Crystal record: Pr3Ni6Ga2 (Im-3m)

The starting structure is Materials Project mp-1191719.

VASP relaxed the atoms and the lattice in PBE, with PBE PAW potentials (Ni_pv, Ga_d, Pr_3), a 520 eV cutoff, Gaussian smearing of 0.1 eV and 4×4×4 k-points along the computed cell's own vectors. The spins are collinear and spin–orbit coupling is left out, so no moment has an orbital part. An atom's moment is the part within a sphere round it, so the atoms' moments needn't add up to the cell's.

Computing times, on virtual CPUs of a shared Intel Xeon server
Method | k-points | Work | Runs | Total CPU time
PBE (VASP) | 4×4×4 | 1 cell of 22 atoms, relaxed | 4 | 5.7 h
A total includes any relaxation, mostly from another method's geometry, and further runs for band edges, spin states, other properties or references, whose cells and meshes can differ.

The 4f electrons of Pr are frozen in the core, as in Pr³⁺, so no computed moment includes theirs. By Hund's rules the free ion has 3.2 μB, from spin and orbit together, and a crystal's field can lower that. The PBE formation energy is against the pure elements, each relaxed by the same method, and has no fitted corrections. In a test on known compounds, such values lay typically 0.05 eV per atom from measured enthalpies, and over 0.18 in one case of ten. It doesn't show whether the crystal is stable against other compounds.

The crystal is cubic, Im-3m (No. 229), with a = 9.086 Å. These and the sites are of the conventional cell, and the computed one has 22 atoms.

Element | Site | Position | Spin moment in PBE, without the 4f electrons of Pr (μB)
Ni | 24h | 0, 0.3355, 0.3355 | 0.00
Ga | 8c | 1/4, 1/4, 1/4 | 0.00
Pr | 12e | 0, 0, 0.2897 | 0.00

Net spin moment of the 22-atom cell, without the 4f electrons of Pr: PBE gives 0.00 μB
Formation energy: PBE gives −0.429 eV/atom
Volume: PBE gives 17.05 Å³ per atom

In PBE the state given has no atom with a moment of 0.1 μB or more, and no gap or one of under 0.1 eV. Its spins started with sizes of 1.5 μB on Ni. The crystal was first relaxed from a start with parallel spins, and two other patterns of signs were then tried at that geometry. Both ended with much the same moments as the first. An order that wasn't tried may lie lower. The relaxation kept the symmetry of the atoms and their starting spins. Any distortions of under 0.02 Å were then averaged out.